Computed properties of Hf2Mo2CN3 (R-3m)

This crystal was modelled from Hf2Zr2CN3 (R-3m; itself made from Hf4CN3 by substitution) by replacing Zr by Mo.

The geometry is from r2SCAN (VASP, 520 eV cutoff) under symmetry constraints. Values from PBEsol (VASP) and the machine-learned potential PET-MAD-S 1.6 follow a separate relaxation.

Computing times, on virtual CPUs of a shared Intel Xeon server
Method | k-points | One run
r2SCAN (VASP) | 12×12×12 | 3.6 min on 4 CPUs
PBEsol (VASP) | 12×12×12 | 2.6 min on 2 CPUs
SCAN (VASP) | 12×12×12 | 7.6 min on 2 CPUs
PET-MAD-S 1.6 | n/a | under 1 s on 1 CPU
One run is the wall time to compute the 8-atom cell from scratch, at fixed geometry with those k-points, plus any analysis of its bands, orbitals and charges, which differs between methods.

A machine-learned potential finds that this structure, once disturbed, distorts and gains at least 62 meV per atom. The formation energy's elemental references include diamond-cubic C. The density of states is a broadened average over interpolated bands, and can be 20% or more from the value at the Fermi level itself.

Method | Formation energy (eV/atom) | Volume per atom (Å³) | Bulk modulus (GPa) | Density of states at E_F (states/eV per atom)
r2SCAN | −0.895 | 11.01 | n/a | 0.44
PBEsol | −0.905 | 10.78 | n/a | 0.47
PET-MAD-S 1.6 | −0.937 | 11.18 | 248 | n/a

It has no band gap in r2SCAN, and the states at the Fermi level are mainly Mo d.

At 0 K, PET-MAD-S 1.6 finds no imaginary vibration in a supercell of 32 atoms.

The crystal is trigonal (R-3m). Its primitive cell in POSCAR format:
Hf2Mo2CN3
1.0
-3.1643 0 0
-1.5822 -2.7404 0
1.5822 0.9135 10.16
C N Mo Hf
1 3 2 2
Direct
0 0 0
0.7525 0.7525 0.2576
0.5 0.5 0.5
0.2475 0.2475 0.7424
0.1247 0.1247 0.3742
0.8753 0.8753 0.6258
0.6223 0.6223 0.867
0.3777 0.3777 0.133